Relaxed structures from a DFT study of Fe on B's site in BN (F-43m); neutral

They can include metastable forms, forms that only their symmetry keeps from distorting, and reference structures, such as a clean host or a free molecule. Many lattices were held, and may come from another functional.

A supercell with the defect (31 B, 1 Fe and 32 N atoms, net moment 5 μB), relaxed in r2SCAN:
64
Lattice="0 7.2267 0 -7.2267 0 0 0 0 7.2267" pbc="T T T"
B -5.387 1.84 0.017
B -1.838 5.388 0.017
N -2.713 0.902 0.904
N -4.496 2.731 0.907
N -0.904 2.711 0.904
N -6.325 4.514 0.904
N -2.733 4.494 0.907
N -4.516 6.323 0.904
N -6.186 1.041 1.043
N -1.043 6.184 1.043
B -5.387 0.019 1.838
B -7.208 1.84 1.838
B -3.606 1.812 1.81
B -5.415 3.62 1.81
B -1.81 3.608 1.81
B -3.618 5.417 1.81
B -0.017 5.388 1.838
B -1.838 7.21 1.838
N -4.496 0.905 2.733
N -0.904 0.902 2.713
N -6.322 2.731 2.733
N -2.711 2.709 2.711
N -4.518 4.516 2.711
N -0.907 4.494 2.733
N -6.325 6.323 2.713
N -2.733 6.32 2.733
B -7.226 0.001 3.612
B -3.612 0.001 3.612
B -5.415 1.812 3.618
B -1.81 1.812 3.606
B -7.226 3.614 3.612
B -3.612 3.614 3.612
B -5.415 5.417 3.606
B -1.81 5.417 3.618
N -6.325 0.902 4.516
N -2.733 0.905 4.496
N -4.518 2.709 4.518
N -0.907 2.731 4.496
N -6.322 4.494 4.496
N -2.711 4.516 4.518
N -4.496 6.32 4.496
N -0.904 6.323 4.516
B -1.838 0.019 5.387
B -3.618 1.812 5.415
B -0.017 1.84 5.387
B -5.415 3.608 5.415
B -1.81 3.62 5.415
B -7.208 5.388 5.387
B -3.606 5.417 5.415
B -5.387 7.21 5.387
N -1.043 1.041 6.186
N -6.186 6.184 6.186
N -4.516 0.902 6.325
N -6.325 2.711 6.325
N -2.733 2.731 6.322
N -4.496 4.494 6.322
N -0.904 4.514 6.325
N -2.713 6.323 6.325
Fe -7.226 0.001 7.226
B -3.612 0.001 7.226
B -1.838 1.84 7.208
B -7.226 3.614 7.226
B -3.612 3.614 7.226
B -5.387 5.388 7.208

A supercell with the defect (107 B, 1 Fe and 108 N atoms, net moment 5 μB), relaxed in r2SCAN:
216
Lattice="0 10.84 0 -10.84 0 0 0 0 10.84" pbc="T T T"
B -7.222 0 0
B -3.618 0 0
Fe 0.001 0.001 -0.001
B -8.995 1.845 0.019
B -5.42 1.809 0
B -7.212 3.628 0.002
B 0 3.618 0
B -9.031 5.42 0
B -5.42 5.42 0
B -1.809 5.42 0
B -3.628 7.212 0.002
B 0 7.222 0
B -5.42 9.031 0
B -1.844 8.996 0.019
N -6.321 0.905 0.905
N -2.716 0.903 0.903
N -8.098 2.742 0.908
N -4.52 2.714 0.905
N -0.903 2.716 0.903
N -9.935 4.519 0.905
N -6.316 4.524 0.905
N -2.714 4.519 0.905
N -8.127 6.32 0.905
N -4.524 6.316 0.905
N -0.905 6.321 0.905
N -9.937 8.124 0.903
N -6.321 8.126 0.905
N -2.742 8.098 0.908
N -8.124 9.937 0.903
N -4.519 9.935 0.905
N -9.794 1.046 1.047
N -1.046 9.794 1.046
B -8.996 0.019 1.844
B -5.42 0 1.809
B -10.821 1.844 1.844
B -7.212 1.816 1.815
B -3.616 1.808 1.808
B -9.024 3.628 1.815
B -5.418 3.617 1.809
B -1.808 3.617 1.808
B -7.223 5.422 1.809
B -3.617 5.418 1.809
B 0 5.42 1.809
B -9.032 7.224 1.808
B -5.422 7.223 1.809
B -1.815 7.212 1.815
B -7.223 9.032 1.808
B -3.628 9.025 1.815
B -0.019 8.996 1.844
B -1.844 10.821 1.844
N -8.098 0.908 2.743
N -4.52 0.905 2.714
N -0.903 0.903 2.716
N -9.932 2.743 2.743
N -6.317 2.716 2.716
N -2.711 2.711 2.711
N -8.124 4.523 2.716
N -4.517 4.517 2.712
N -0.905 4.519 2.714
N -9.935 6.32 2.714
N -6.323 6.323 2.712
N -2.716 6.317 2.716
N -8.13 8.129 2.711
N -4.523 8.124 2.716
N -0.908 8.098 2.742
N -9.937 9.937 2.716
N -6.321 9.935 2.714
N -2.742 9.932 2.742
B -7.212 0.002 3.628
B 0 0 3.618
B -9.024 1.816 3.628
B -5.418 1.809 3.617
B -1.808 1.808 3.616
B -10.838 3.628 3.628
B -7.223 3.617 3.617
B -3.614 3.614 3.614
B -9.031 5.422 3.617
B -5.42 5.42 3.615
B -1.809 5.418 3.617
B -7.226 7.226 3.614
B -3.617 7.223 3.617
B -0.002 7.212 3.628
B -9.032 9.032 3.616
B -5.422 9.031 3.617
B -1.815 9.025 3.628
B -3.628 10.838 3.628
N -9.935 0.905 4.519
N -6.316 0.905 4.524
N -2.714 0.905 4.52
N -8.124 2.716 4.523
N -4.517 2.712 4.517
N -0.905 2.714 4.52
N -9.935 4.524 4.524
N -6.322 4.518 4.518
N -2.712 4.517 4.517
N -8.128 6.323 4.517
N -4.518 6.322 4.518
N -0.905 6.316 4.524
N -9.935 8.126 4.52
N -6.323 8.128 4.517
N -2.716 8.124 4.523
N -8.127 9.935 4.52
N -4.524 9.935 4.524
N -0.905 9.935 4.519
B -9.031 0 5.42
B -5.42 0 5.42
B -1.809 0 5.42
B -7.223 1.809 5.422
B -3.617 1.809 5.418
B 0 1.809 5.42
B -9.031 3.617 5.422
B -5.42 3.615 5.42
B -1.809 3.617 5.418
B -7.225 5.42 5.42
B -3.615 5.42 5.42
B 0 5.42 5.42
B -9.031 7.223 5.418
B -5.42 7.225 5.42
B -1.809 7.223 5.422
B -7.223 9.031 5.418
B -3.617 9.031 5.422
B 0 9.031 5.42
N -8.127 0.905 6.321
N -4.524 0.905 6.316
N -0.905 0.905 6.321
N -9.935 2.714 6.321
N -6.323 2.712 6.323
N -2.716 2.716 6.317
N -8.128 4.517 6.323
N -4.518 4.518 6.322
N -0.905 4.524 6.316
N -9.935 6.316 6.316
N -6.322 6.322 6.322
N -2.712 6.323 6.323
N -8.124 8.124 6.317
N -4.517 8.128 6.323
N -0.905 8.126 6.321
N -9.935 9.935 6.321
N -6.316 9.935 6.316
N -2.714 9.935 6.321
B -3.628 0.002 7.212
B 0 0 7.222
B -9.032 1.808 7.224
B -5.422 1.809 7.223
B -1.815 1.816 7.212
B -7.226 3.614 7.226
B -3.617 3.617 7.223
B -0.002 3.628 7.212
B -9.031 5.418 7.223
B -5.42 5.42 7.225
B -1.809 5.422 7.223
B -10.838 7.212 7.212
B -7.223 7.223 7.223
B -3.614 7.226 7.226
B -9.024 9.025 7.212
B -5.418 9.031 7.223
B -1.808 9.032 7.223
B -7.212 10.838 7.212
N -9.937 0.903 8.124
N -6.321 0.905 8.127
N -2.743 0.908 8.098
N -8.13 2.71 8.13
N -4.523 2.716 8.124
N -0.908 2.742 8.098
N -9.935 4.519 8.127
N -6.323 4.517 8.128
N -2.716 4.523 8.124
N -8.124 6.317 8.124
N -4.517 6.323 8.128
N -0.905 6.32 8.127
N -9.932 8.097 8.098
N -6.317 8.124 8.124
N -2.711 8.129 8.13
N -8.098 9.932 8.098
N -4.52 9.935 8.127
N -0.903 9.937 8.124
B -5.42 0 9.031
B -1.844 0.019 8.996
B -7.224 1.808 9.032
B -3.628 1.816 9.024
B -0.019 1.845 8.995
B -9.032 3.617 9.032
B -5.422 3.617 9.031
B -1.815 3.628 9.024
B -7.223 5.418 9.031
B -3.617 5.422 9.031
B 0 5.42 9.031
B -9.024 7.212 9.024
B -5.418 7.223 9.031
B -1.808 7.224 9.032
B -10.821 8.996 8.996
B -7.212 9.025 9.024
B -3.616 9.032 9.032
B -8.995 10.821 8.995
N -1.047 1.046 9.794
N -9.794 9.794 9.794
N -8.124 0.903 9.937
N -4.519 0.905 9.935
N -9.937 2.716 9.937
N -6.321 2.714 9.935
N -2.743 2.743 9.932
N -8.127 4.519 9.935
N -4.524 4.524 9.935
N -0.905 4.519 9.935
N -9.935 6.321 9.935
N -6.316 6.316 9.935
N -2.714 6.32 9.935
N -8.098 8.097 9.932
N -4.52 8.126 9.935
N -0.903 8.124 9.937
N -6.321 9.935 9.935
N -2.716 9.937 9.937
B -1.844 1.844 10.821
B -3.628 3.628 10.838
B -7.212 7.212 10.838
B -8.996 8.996 10.821

A supercell with the defect (31 B, 1 Fe and 32 N atoms, net moment 5 μB), relaxed in HSE06 with r2SCAN's correction to the forces for the k-mesh:
64
Lattice="0 7.1949 0 -7.1949 0 0 0 0 7.1949" pbc="T T T"
B -5.361 1.834 0.017
B -1.832 5.363 0.017
N -2.701 0.898 0.9
N -4.475 2.72 0.903
N -0.9 2.699 0.9
N -6.297 4.494 0.9
N -2.722 4.473 0.903
N -4.496 6.295 0.9
N -6.157 1.038 1.04
N -1.04 6.155 1.04
B -5.361 0.019 1.832
B -7.176 1.834 1.832
B -3.591 1.804 1.802
B -5.391 3.604 1.802
B -1.802 3.593 1.802
B -3.602 5.393 1.802
B -0.017 5.363 1.832
B -1.832 7.178 1.832
N -4.475 0.901 2.722
N -0.9 0.898 2.701
N -6.294 2.72 2.722
N -2.699 2.697 2.699
N -4.498 4.496 2.699
N -0.903 4.473 2.722
N -6.297 6.295 2.701
N -2.722 6.292 2.722
B -7.194 0.001 3.596
B -3.596 0.001 3.596
B -5.391 1.804 3.602
B -1.802 1.804 3.591
B -7.194 3.598 3.596
B -3.596 3.598 3.596
B -5.391 5.393 3.591
B -1.802 5.393 3.602
N -6.297 0.898 4.496
N -2.722 0.901 4.475
N -4.498 2.697 4.498
N -0.903 2.72 4.475
N -6.294 4.473 4.475
N -2.699 4.496 4.498
N -4.475 6.292 4.475
N -0.9 6.295 4.496
B -1.832 0.019 5.361
B -3.602 1.804 5.391
B -0.017 1.834 5.361
B -5.391 3.593 5.391
B -1.802 3.604 5.391
B -7.176 5.363 5.361
B -3.591 5.393 5.391
B -5.361 7.178 5.361
N -1.04 1.038 6.157
N -6.157 6.155 6.157
N -4.496 0.898 6.297
N -6.297 2.699 6.297
N -2.722 2.72 6.294
N -4.475 4.473 6.294
N -0.9 4.494 6.297
N -2.701 6.295 6.297
Fe -7.194 0.001 7.194
B -3.596 0.001 7.194
B -1.832 1.834 7.176
B -7.194 3.598 7.194
B -3.596 3.598 7.194
B -5.361 5.363 7.176

A supercell with the defect (31 B, 1 Fe and 32 N atoms, net moment 5 μB), relaxed in PBEsol with r2SCAN's correction to the forces for the k-mesh:
64
Lattice="0 7.2134 0 -7.2134 0 0 0 0 7.2134" pbc="T T T"
B -5.378 1.835 0.013
B -1.833 5.38 0.012
N -2.709 0.9 0.902
N -4.488 2.725 0.905
N -0.902 2.706 0.902
N -6.313 4.505 0.902
N -2.727 4.486 0.905
N -4.507 6.311 0.902
N -6.175 1.039 1.042
N -1.039 6.174 1.039
B -5.378 0.014 1.834
B -7.199 1.836 1.834
B -3.601 1.808 1.806
B -5.405 3.613 1.806
B -1.806 3.603 1.806
B -3.61 5.407 1.806
B -0.012 5.38 1.833
B -1.833 7.201 1.833
N -4.488 0.903 2.728
N -0.902 0.9 2.709
N -6.31 2.726 2.728
N -2.706 2.704 2.706
N -4.509 4.507 2.706
N -0.905 4.486 2.727
N -6.313 6.311 2.709
N -2.727 6.308 2.727
B -7.212 0.001 3.606
B -3.606 0.001 3.606
B -5.405 1.808 3.611
B -1.806 1.808 3.601
B -7.213 3.608 3.606
B -3.606 3.608 3.606
B -5.405 5.407 3.601
B -1.806 5.407 3.61
N -6.313 0.9 4.507
N -2.728 0.903 4.488
N -4.509 2.704 4.509
N -0.905 2.725 4.488
N -6.31 4.486 4.488
N -2.706 4.507 4.509
N -4.488 6.308 4.488
N -0.902 6.311 4.507
B -1.834 0.014 5.378
B -3.611 1.808 5.405
B -0.013 1.835 5.378
B -5.405 3.603 5.405
B -1.806 3.613 5.405
B -7.199 5.38 5.378
B -3.601 5.407 5.405
B -5.378 7.201 5.378
N -1.042 1.039 6.175
N -6.175 6.172 6.175
N -4.507 0.9 6.313
N -6.313 2.706 6.313
N -2.728 2.726 6.31
N -4.488 4.486 6.31
N -0.902 4.505 6.313
N -2.709 6.311 6.313
Fe -7.211 0.002 7.211
B -3.606 0.001 7.212
B -1.834 1.836 7.199
B -7.212 3.608 7.212
B -3.606 3.608 7.213
B -5.378 5.38 7.199
